Relaxed structures: Ta2CrCo3

In Ta2CrCo3, one Co atom in 12 was replaced by Mn, Fe or Ni. All runs used one cell of 24 atoms, in which the atoms and the lattice relaxed.

Ta2CrCo3 (R-3m), relaxed in r2SCAN:
{"group": "R-3m", "cell": {"a": 4.806, "c": 11.367}, "sites": [["Co", "9d", 0, 0.5, 0.5], ["Cr", "3a", 0, 0, 0], ["Ta", "6c", 0, 0, 0.3743]]}

Ta2CrCo3 (R-3m), relaxed in HSE06:
{"group": "R-3m", "cell": {"a": 4.82, "c": 11.216}, "sites": [["Co", "9d", 0, 0.5, 0.5], ["Cr", "3a", 0, 0, 0], ["Ta", "6c", 0, 0, 0.376]]}

Ta2CrCo3 (R-3m), relaxed in HISS:
{"group": "R-3m", "cell": {"a": 4.832, "c": 11.067}, "sites": [["Co", "9d", 0, 0.5, 0.5], ["Cr", "3a", 0, 0, 0], ["Ta", "6c", 0, 0, 0.3767]]}

Mn substituting for Co in Ta2CrCo3 (R-3m), 1 in 12, relaxed in r2SCAN:
{"group": "C2/m", "cell": {"a": 9.363, "b": 9.628, "c": 6.747, "beta": 91.87}, "sites": [["Co", "2a", 0, 0, 0], ["Co", "4f", 0.25, 0.25, 0.5], ["Co", "8j", 0.1241, 0.1252, 0.7494], ["Co", "8j", 0.1249, 0.3745, 0.7496], ["Cr", "4h", 0, 0.2503, 0.5], ["Cr", "4i", 0.2452, 0.5, 0.0034], ["Mn", "2b", 0, 0.5, 0], ["Ta", "4i", 0.124, 0, 0.3724], ["Ta", "4i", 0.126, 0.5, 0.3759], ["Ta", "8j", 0.1265, 0.2494, 0.1271]]}

Mn substituting for Co in Ta2CrCo3 (R-3m), 1 in 12, relaxed in PBEsol:
{"group": "C2/m", "cell": {"a": 9.344, "b": 9.569, "c": 6.719, "beta": 91.5}, "sites": [["Co", "2a", 0, 0, 0], ["Co", "4f", 0.25, 0.25, 0.5], ["Co", "8j", 0.1242, 0.1252, 0.7496], ["Co", "8j", 0.1246, 0.3746, 0.7497], ["Cr", "4h", 0, 0.2501, 0.5], ["Cr", "4i", 0.2452, 0.5, 0.0038], ["Mn", "2b", 0, 0.5, 0], ["Ta", "4i", 0.1236, 0, 0.3721], ["Ta", "4i", 0.1258, 0.5, 0.3764], ["Ta", "8j", 0.1267, 0.2493, 0.1274]]}

Mn substituting for Co in Ta2CrCo3 (R-3m), 1 in 12, relaxed in HSE06:
{"group": "C2/m", "cell": {"a": 9.27, "b": 9.665, "c": 6.745, "beta": 93.35}, "sites": [["Co", "2a", 0, 0, 0], ["Co", "4f", 0.25, 0.25, 0.5], ["Co", "8j", 0.1239, 0.1253, 0.7494], ["Co", "8j", 0.1266, 0.3743, 0.7466], ["Cr", "4h", 0, 0.251, 0.5], ["Cr", "4i", 0.2427, 0.5, 0.0023], ["Mn", "2b", 0, 0.5, 0], ["Ta", "4i", 0.1258, 0, 0.3745], ["Ta", "4i", 0.1266, 0.5, 0.3745], ["Ta", "8j", 0.1249, 0.2498, 0.1241]]}

Mn substituting for Co in Ta2CrCo3 (R-3m), 1 in 12, relaxed in HISS:
{"group": "C2/m", "cell": {"a": 9.211, "b": 9.685, "c": 6.724, "beta": 94.3}, "sites": [["Co", "2a", 0, 0, 0], ["Co", "4f", 0.25, 0.25, 0.5], ["Co", "8j", 0.1238, 0.1255, 0.7497], ["Co", "8j", 0.1271, 0.3741, 0.7458], ["Cr", "4h", 0, 0.2509, 0.5], ["Cr", "4i", 0.2422, 0.5, 0.0009], ["Mn", "2b", 0, 0.5, 0], ["Ta", "4i", 0.1261, 0, 0.3748], ["Ta", "4i", 0.1273, 0.5, 0.3744], ["Ta", "8j", 0.1244, 0.2499, 0.1233]]}

Fe substituting for Co in Ta2CrCo3 (R-3m), 1 in 12, relaxed in r2SCAN:
{"group": "C2/m", "cell": {"a": 9.368, "b": 9.621, "c": 6.736, "beta": 92.01}, "sites": [["Co", "2a", 0, 0, 0], ["Co", "4f", 0.25, 0.25, 0.5], ["Co", "8j", 0.1248, 0.125, 0.75], ["Co", "8j", 0.1248, 0.3749, 0.749], ["Cr", "4h", 0, 0.2501, 0.5], ["Cr", "4i", 0.2469, 0.5, 0.0014], ["Fe", "2b", 0, 0.5, 0], ["Ta", "4i", 0.1241, 0, 0.3734], ["Ta", "4i", 0.125, 0.5, 0.3746], ["Ta", "8j", 0.1259, 0.2499, 0.126]]}

Fe substituting for Co in Ta2CrCo3 (R-3m), 1 in 12, relaxed in PBEsol:
{"group": "C2/m", "cell": {"a": 9.354, "b": 9.558, "c": 6.707, "beta": 91.58}, "sites": [["Co", "2a", 0, 0, 0], ["Co", "4f", 0.25, 0.25, 0.5], ["Co", "8j", 0.1245, 0.3749, 0.7493], ["Co", "8j", 0.1249, 0.125, 0.7501], ["Cr", "4h", 0, 0.2499, 0.5], ["Cr", "4i", 0.2471, 0.5, 0.0017], ["Fe", "2b", 0, 0.5, 0], ["Ta", "4i", 0.1237, 0, 0.3729], ["Ta", "4i", 0.1248, 0.5, 0.3747], ["Ta", "8j", 0.1262, 0.2498, 0.1264]]}

Fe substituting for Co in Ta2CrCo3 (R-3m), 1 in 12, relaxed in HSE06:
{"group": "C2/m", "cell": {"a": 9.284, "b": 9.646, "c": 6.731, "beta": 93.12}, "sites": [["Co", "2a", 0, 0, 0], ["Co", "4f", 0.25, 0.25, 0.5], ["Co", "8j", 0.1247, 0.1251, 0.75], ["Co", "8j", 0.1258, 0.3746, 0.7482], ["Cr", "4h", 0, 0.2503, 0.5], ["Cr", "4i", 0.2452, 0.5, 0.0006], ["Fe", "2b", 0, 0.5, 0], ["Ta", "4i", 0.1261, 0, 0.3753], ["Ta", "4i", 0.1261, 0.5, 0.3755], ["Ta", "8j", 0.1243, 0.2501, 0.1237]]}

Fe substituting for Co in Ta2CrCo3 (R-3m), 1 in 12, relaxed in HISS:
{"group": "C2/m", "cell": {"a": 9.223, "b": 9.655, "c": 6.72, "beta": 93.9}, "sites": [["Co", "2a", 0, 0, 0], ["Co", "4f", 0.25, 0.25, 0.5], ["Co", "8j", 0.1246, 0.1252, 0.7498], ["Co", "8j", 0.1267, 0.3744, 0.7485], ["Cr", "4h", 0, 0.2506, 0.5], ["Cr", "4i", 0.2449, 0.5, 0.9997], ["Fe", "2b", 0, 0.5, 0], ["Ta", "4i", 0.1263, 0, 0.3757], ["Ta", "4i", 0.1271, 0.5, 0.3772], ["Ta", "8j", 0.1237, 0.2507, 0.123]]}

Ni substituting for Co in Ta2CrCo3 (R-3m), 1 in 12, relaxed in r2SCAN:
{"group": "C2/m", "cell": {"a": 9.43, "b": 9.612, "c": 6.705, "beta": 91.75}, "sites": [["Co", "2a", 0, 0, 0], ["Co", "4f", 0.25, 0.25, 0.5], ["Co", "8j", 0.1247, 0.1251, 0.7498], ["Co", "8j", 0.1263, 0.3751, 0.7507], ["Cr", "4h", 0, 0.25, 0.5], ["Cr", "4i", 0.2473, 0, 0.001], ["Ni", "2b", 0, 0.5, 0], ["Ta", "4i", 0.1237, 0.5, 0.3745], ["Ta", "4i", 0.1241, 0, 0.3751], ["Ta", "8j", 0.1259, 0.2497, 0.1262]]}

Ni substituting for Co in Ta2CrCo3 (R-3m), 1 in 12, relaxed in PBEsol:
{"group": "C2/m", "cell": {"a": 9.409, "b": 9.555, "c": 6.679, "beta": 91.47}, "sites": [["Co", "2a", 0, 0, 0], ["Co", "4f", 0.25, 0.25, 0.5], ["Co", "8j", 0.1245, 0.1251, 0.7497], ["Co", "8j", 0.1266, 0.375, 0.7506], ["Cr", "4h", 0, 0.2501, 0.5], ["Cr", "4i", 0.2475, 0, 0.0011], ["Ni", "2b", 0, 0.5, 0], ["Ta", "4i", 0.1232, 0.5, 0.374], ["Ta", "4i", 0.124, 0, 0.3749], ["Ta", "8j", 0.1261, 0.2498, 0.1263]]}

Ni substituting for Co in Ta2CrCo3 (R-3m), 1 in 12, relaxed in HSE06:
{"group": "C2/m", "cell": {"a": 9.369, "b": 9.639, "c": 6.683, "beta": 92.39}, "sites": [["Co", "2a", 0, 0, 0], ["Co", "4f", 0.25, 0.25, 0.5], ["Co", "8j", 0.1245, 0.3755, 0.7503], ["Co", "8j", 0.1248, 0.1252, 0.7501], ["Cr", "4h", 0, 0.2495, 0.5], ["Cr", "4i", 0.2458, 0, 0.9997], ["Ni", "2b", 0, 0.5, 0], ["Ta", "4i", 0.1255, 0, 0.3761], ["Ta", "4i", 0.1267, 0.5, 0.3771], ["Ta", "8j", 0.1243, 0.2493, 0.1249]]}

Ni substituting for Co in Ta2CrCo3 (R-3m), 1 in 12, relaxed in HISS:
{"group": "C2/m", "cell": {"a": 9.308, "b": 9.684, "c": 6.647, "beta": 93.21}, "sites": [["Co", "2a", 0, 0, 0], ["Co", "4f", 0.25, 0.25, 0.5], ["Co", "8j", 0.1239, 0.3757, 0.7502], ["Co", "8j", 0.1244, 0.1252, 0.7502], ["Cr", "4h", 0, 0.2497, 0.5], ["Cr", "4i", 0.2449, 0, 0.9977], ["Ni", "2b", 0, 0.5, 0], ["Ta", "4i", 0.1269, 0, 0.3761], ["Ta", "4i", 0.1283, 0.5, 0.3772], ["Ta", "8j", 0.123, 0.2493, 0.1249]]}
